Relaxed structures: Co2Pd

Films of Co2Pd with (10-10) faces were cut to different thicknesses. Each has the bulk's composition, and bare surfaces. Indices refer to the conventional cell of the ordered crystal (P-62m). On the hexagonal axes of the simpler crystal in which Co and Pd aren't told apart, (10-10) is of the type {11-20}. The in-plane lattice was held at the bulk's, and all atoms relaxed.

Co2Pd (P-62m), spin-polarized, relaxed in PBEsol:
{"group": "P-62m", "cell": {"a": 4.488, "c": 4.121}, "sites": [["Co", "1a", 0, 0, 0], ["Co", "3g", 0, 0.3198, 0.5], ["Pd", "2c", "1/3", "2/3", 0]]}

The (10-10) surface of Co2Pd (P-62m), 3.9 Å film, spin-polarized, relaxed in PBEsol:
6
Lattice="4.4876 0 0 0 4.1212 0 0 0 15.5911" pbc="T T F"
Pd 0.04 0 6.458
Co 1.464 2.061 6.713
Co 2.33 0 7.796
Co 3.638 2.061 7.796
Co 1.464 2.061 8.878
Pd 0.04 0 9.133

The (10-10) surface of Co2Pd (P-62m), 3.9 Å film, spin-polarized, relaxed in r2SCAN:
6
Lattice="4.5368 0 0 0 4.1553 0 0 0 15.5911" pbc="T T F"
Pd 0.031 0 6.422
Co 1.497 2.078 6.659
Co 2.326 0 7.796
Co 3.69 2.078 7.796
Co 1.497 2.078 8.933
Pd 0.031 0 9.169

The (10-10) surface of Co2Pd (P-62m), 7.8 Å film, spin-polarized, relaxed in PBEsol:
12
Lattice="4.4876 0 0 0 4.1212 0 0 0 19.4778" pbc="T T F"
Pd 4.47 0 6.368
Co 1.435 2.061 6.869
Co 2.29 0 7.789
Co 3.652 2.061 7.792
Pd 0.055 0 9.012
Co 1.56 2.061 9.158
Co 3.804 2.061 10.32
Pd 2.299 0 10.466
Co 0.047 0 11.689
Co 1.408 2.061 11.685
Co 3.679 2.061 12.609
Pd 2.226 0 13.11

The (10-10) surface of Co2Pd (P-62m), 7.8 Å film, spin-polarized, relaxed in r2SCAN:
12
Lattice="4.5368 0 0 0 4.1553 0 0 0 19.4778" pbc="T T F"
Pd 4.522 0 6.317
Co 1.414 2.078 6.869
Co 2.335 0 7.765
Co 3.658 2.078 7.808
Pd 0.092 0 8.994
Co 1.59 2.078 9.162
Co 3.859 2.078 10.316
Pd 2.36 0 10.483
Co 0.067 0 11.712
Co 1.389 2.078 11.67
Co 3.682 2.078 12.609
Pd 2.254 0 13.16

The (10-10) surface of Co2Pd (P-62m), 11.7 Å film, spin-polarized, relaxed in PBEsol:
18
Lattice="4.4876 0 0 0 4.1212 0 0 0 23.3644" pbc="T T F"
Pd 4.451 0 6.387
Co 1.411 2.061 6.873
Co 2.268 0 7.763
Co 3.631 2.061 7.826
Pd 0.036 0 9.029
Co 1.541 2.061 9.157
Pd 2.29 0 10.389
Co 3.801 2.061 10.438
Co 0.047 0 11.682
Co 1.484 2.061 11.682
Co 3.801 2.061 12.926
Pd 2.29 0 12.976
Co 1.541 2.061 14.207
Pd 0.036 0 14.336
Co 3.631 2.061 15.539
Co 2.268 0 15.602
Co 1.411 2.061 16.491
Pd 4.451 0 16.977

The (10-10) surface of Co2Pd (P-62m), 11.7 Å film, spin-polarized, relaxed in r2SCAN:
18
Lattice="4.5368 0 0 0 4.1553 0 0 0 23.3644" pbc="T T F"
Pd 4.483 0 6.308
Co 1.395 2.078 6.802
Co 2.29 0 7.72
Co 3.641 2.078 7.844
Pd 0.056 0 8.985
Co 1.557 2.078 9.126
Pd 2.327 0 10.37
Co 3.864 2.078 10.431
Co 0.064 0 11.682
Co 1.542 2.078 11.682
Co 3.864 2.078 12.933
Pd 2.327 0 12.994
Co 1.557 2.078 14.238
Pd 0.056 0 14.379
Co 3.641 2.078 15.521
Co 2.29 0 15.645
Co 1.395 2.078 16.562
Pd 4.483 0 17.056

The (10-10) surface of Co2Pd (P-62m), 15.5 Å film, spin-polarized, relaxed in PBEsol:
24
Lattice="4.4876 0 0 0 4.1212 0 0 0 27.2511" pbc="T T F"
Pd 4.435 0 6.379
Co 1.399 2.061 6.874
Co 2.256 0 7.762
Co 3.62 2.061 7.822
Pd 0.024 0 9.021
Co 1.53 2.061 9.164
Pd 2.278 0 10.395
Co 3.794 2.061 10.431
Co 0.037 0 11.654
Co 1.471 2.061 11.714
Co 3.799 2.061 12.914
Pd 2.282 0 12.989
Pd 0.038 0 14.262
Co 1.555 2.061 14.337
Co 3.714 2.061 15.537
Co 2.281 0 15.597
Co 1.55 2.061 16.82
Pd 0.035 0 16.856
Co 3.774 2.061 18.087
Pd 2.268 0 18.23
Co 1.376 2.061 19.43
Co 0.012 0 19.489
Co 3.643 2.061 20.377
Pd 2.192 0 20.872

The (10-10) surface of Co2Pd (P-62m), 15.5 Å film, spin-polarized, relaxed in r2SCAN:
24
Lattice="4.5368 0 0 0 4.1553 0 0 0 27.2511" pbc="T T F"
Pd 4.449 0 6.276
Co 1.344 2.078 6.819
Co 2.258 0 7.702
Co 3.595 2.078 7.831
Pd 0.032 0 8.951
Co 1.511 2.078 9.139
Pd 2.311 0 10.354
Co 3.821 2.078 10.411
Co 0.072 0 11.61
Co 1.537 2.078 11.713
Co 3.929 2.078 12.895
Pd 2.361 0 12.981
Pd 0.093 0 14.27
Co 1.661 2.078 14.356
Co 3.806 2.078 15.538
Co 2.341 0 15.641
Co 1.553 2.078 16.84
Pd 0.042 0 16.897
Co 3.78 2.078 18.112
Pd 2.3 0 18.3
Co 1.326 2.078 19.421
Co 4.526 0 19.549
Co 3.612 2.078 20.432
Pd 2.181 0 20.975
